Relaxed structures: TeSe

A uniaxial stress strained TeSe along [100]. Positive strain is tensile. Indices refer to the conventional cell of the ordered crystal (P1). On the hexagonal axes of the simpler crystal in which Se and Te aren't told apart, [100] is of the type <11-20>. The atoms and the rest of the lattice relaxed, so that the only stress is the imposed one.

TeSe (P1), relaxed in HSE06+D3 (VASP):
6
Lattice="4.434 0.0101 0.031 2.1589 0.0028 -3.9685 0.0998 10.7014 -0.1976" pbc="T T T"
Te 2.208 5.501 -4.047
Te 6.583 0.012 -3.931
Se 5.066 8.945 -3.239
Te 4.927 3.591 -2.97
Se 2.865 7.288 -0.977
Se 2.804 1.789 -0.866

TeSe (P1), relaxed in rev-vdW-DF2 (VASP) (doubtful: it relaxed to a cell whose proportions differ from the given one's by over 8%):
6
Lattice="4.2014 -0.0016 -0.0027 2.074 -0.0077 -3.7018 0.0658 11.1798 -0.1725" pbc="T T T"
Te 2.228 5.747 -3.751
Se 4.736 9.342 -2.946
Te 4.62 3.744 -2.68
Se 2.644 7.605 -1.026
Se 2.586 1.837 -0.915
Te 0.185 11.167 -0.184

TeSe (P1), relaxed in r2SCAN+D3(BJ) (VASP):
6
Lattice="4.3089 0.0068 0.0132 2.1129 -0.0039 -3.8171 0.0891 10.9732 -0.1767" pbc="T T T"
Te 2.203 5.638 -3.879
Se 4.909 9.165 -3.091
Te 4.768 3.682 -2.808
Se 2.759 7.472 -0.989
Se 2.7 1.823 -0.87
Te 0.131 10.966 -0.178

TeSe (P1), -1% uniaxial strain along [100], relaxed in HSE06+D3 (VASP):
6
Lattice="4.3914 0.01 0.0279 2.1403 0.009 -3.9841 0.099 10.714 -0.2209" pbc="T T T"
Te 2.239 10.722 -4.197
Te 2.198 5.514 -4.074
Se 5.015 8.96 -3.274
Te 4.878 3.6 -2.995
Se 2.833 7.298 -0.996
Se 2.772 1.791 -0.874

TeSe (P1), -1% uniaxial strain along [100], relaxed in rev-vdW-DF2 (VASP) (doubtful: it relaxed to a cell whose proportions differ from the given one's by over 8%):
6
Lattice="4.1592 -0.0018 -0.0035 2.0539 0.0013 -3.7131 0.0647 11.2104 -0.2006" pbc="T T T"
Te 2.215 5.771 -3.777
Se 4.684 9.375 -2.98
Te 4.571 3.761 -2.701
Se 2.612 7.628 -1.047
Se 2.555 1.843 -0.921
Te 0.194 11.198 -0.212

TeSe (P1), -1% uniaxial strain along [100], relaxed in r2SCAN+D3(BJ) (VASP):
6
Lattice="4.2669 0.0061 0.0107 2.0944 0.0035 -3.8313 0.0869 10.9935 -0.2024" pbc="T T T"
Te 2.193 5.655 -3.905
Se 4.857 9.188 -3.127
Te 4.718 3.694 -2.832
Se 2.727 7.487 -1.009
Se 2.668 1.827 -0.878
Te 0.138 10.986 -0.203

TeSe (P1), -0.5% uniaxial strain along [100], relaxed in HSE06+D3 (VASP):
6
Lattice="4.4136 0.0098 0.029 2.1505 0.0055 -3.9773 0.0988 10.7056 -0.2086" pbc="T T T"
Te 2.204 5.506 -4.061
Te 6.658 10.72 -4.149
Se 5.042 8.95 -3.257
Te 4.904 3.595 -2.984
Se 2.849 7.292 -0.986
Se 2.788 1.789 -0.87

TeSe (P1), -0.5% uniaxial strain along [100], relaxed in rev-vdW-DF2 (VASP) (doubtful: it relaxed to a cell whose proportions differ from the given one's by over 8%):
6
Lattice="4.1802 -0.0016 -0.003 2.0638 -0.0032 -3.7073 0.0654 11.1955 -0.1865" pbc="T T T"
Te 2.222 5.759 -3.764
Se 4.71 9.359 -2.963
Te 4.595 3.753 -2.69
Se 2.628 7.617 -1.036
Se 2.571 1.84 -0.918
Te 0.189 11.183 -0.198

TeSe (P1), -0.5% uniaxial strain along [100], relaxed in r2SCAN+D3(BJ) (VASP):
6
Lattice="4.2884 0.0064 0.0118 2.104 -0.0003 -3.8242 0.0878 10.9832 -0.1893" pbc="T T T"
Te 2.199 5.646 -3.892
Se 4.884 9.176 -3.109
Te 4.744 3.688 -2.82
Se 2.743 7.48 -0.999
Se 2.684 1.825 -0.874
Te 0.134 10.976 -0.19

TeSe (P1), +0.5% uniaxial strain along [100], relaxed in HSE06+D3 (VASP):
6
Lattice="4.4579 0.0099 0.0316 2.1704 -0.0014 -3.9623 0.0997 10.6887 -0.1834" pbc="T T T"
Te 6.714 10.696 -4.106
Te 2.216 5.491 -4.034
Se 5.095 8.93 -3.221
Te 4.956 3.583 -2.961
Se 2.881 7.279 -0.966
Se 2.821 1.786 -0.862

TeSe (P1), +0.5% uniaxial strain along [100], relaxed in rev-vdW-DF2 (VASP) (doubtful: it relaxed to a cell whose proportions differ from the given one's by over 8%):
6
Lattice="4.2222 -0.0015 -0.0023 2.0839 -0.0121 -3.6966 0.0665 11.1647 -0.159" pbc="T T T"
Te 2.235 5.735 -3.739
Se 4.762 9.326 -2.93
Te 4.645 3.736 -2.67
Se 2.66 7.594 -1.016
Se 2.602 1.834 -0.912
Te 0.18 11.152 -0.171

TeSe (P1), +0.5% uniaxial strain along [100], relaxed in r2SCAN+D3(BJ) (VASP):
6
Lattice="4.3315 0.0067 0.0139 2.1235 -0.0082 -3.8099 0.0892 10.9633 -0.1627" pbc="T T T"
Te 2.209 5.628 -3.865
Se 4.937 9.153 -3.073
Te 4.794 3.675 -2.797
Se 2.776 7.465 -0.978
Se 2.717 1.821 -0.867
Te 0.126 10.956 -0.165

TeSe (P1), +1% uniaxial strain along [100], relaxed in HSE06+D3 (VASP):
6
Lattice="4.4802 0.0118 0.0358 2.1778 -0.004 -3.9534 0.1043 10.6856 -0.1707" pbc="T T T"
Te 6.699 5.498 -3.983
Te 6.641 0.007 -3.912
Se 5.123 8.926 -3.201
Te 4.98 3.581 -2.943
Se 2.901 7.278 -0.953
Se 2.839 1.786 -0.857

TeSe (P1), +1% uniaxial strain along [100], relaxed in rev-vdW-DF2 (VASP) (doubtful: it relaxed to a cell whose proportions differ from the given one's by over 8%):
6
Lattice="4.2432 -0.0014 -0.0018 2.0938 -0.0168 -3.6901 0.0671 11.1542 -0.1443" pbc="T T T"
Te 2.241 5.724 -3.725
Se 4.788 9.313 -2.912
Te 4.67 3.728 -2.659
Se 2.677 7.586 -1.004
Se 2.617 1.832 -0.909
Te 0.176 11.142 -0.157

TeSe (P1), +1% uniaxial strain along [100], relaxed in r2SCAN+D3(BJ) (VASP):
6
Lattice="4.3531 0.0068 0.0148 2.1335 -0.0122 -3.8035 0.0897 10.9528 -0.1494" pbc="T T T"
Te 2.215 5.619 -3.852
Se 4.963 9.141 -3.056
Te 4.819 3.668 -2.786
Se 2.792 7.457 -0.967
Se 2.733 1.818 -0.863
Te 0.122 10.946 -0.152

TeSe (P1), +1% uniaxial strain along [100], other dimensions held, relaxed in HSE06+D3 (VASP):
6
Lattice="4.4801 0.0095 0.0299 2.1829 0.0018 -3.9696 0.0989 10.6953 -0.1957" pbc="T T T"
Te 6.699 5.507 -4.017
Te 6.643 0.011 -3.933
Se 5.124 8.939 -3.24
Te 4.985 3.589 -2.974
Se 2.898 7.282 -0.974
Se 2.841 1.786 -0.865

TeSe (P1), +1% uniaxial strain along [100], other dimensions held, relaxed in rev-vdW-DF2 (VASP) (doubtful: it relaxed to a cell whose proportions differ from the given one's by over 8%):
6
Lattice="4.2432 -0.0014 -0.0024 2.0943 -0.0075 -3.702 0.067 11.179 -0.173" pbc="T T T"
Te 2.236 5.746 -3.75
Se 4.792 9.344 -2.948
Te 4.672 3.745 -2.681
Se 2.679 7.601 -1.023
Se 2.62 1.837 -0.915
Te 0.171 11.168 -0.186

TeSe (P1), +1% uniaxial strain along [100], other dimensions held, relaxed in r2SCAN+D3(BJ) (VASP):
6
Lattice="4.3531 0.0067 0.0127 2.1353 -0.004 -3.8173 0.0896 10.9731 -0.1765" pbc="T T T"
Te 2.212 5.637 -3.878
Se 4.967 9.167 -3.092
Te 4.823 3.682 -2.811
Se 2.794 7.47 -0.986
Se 2.736 1.822 -0.871
Te 0.117 10.967 -0.179
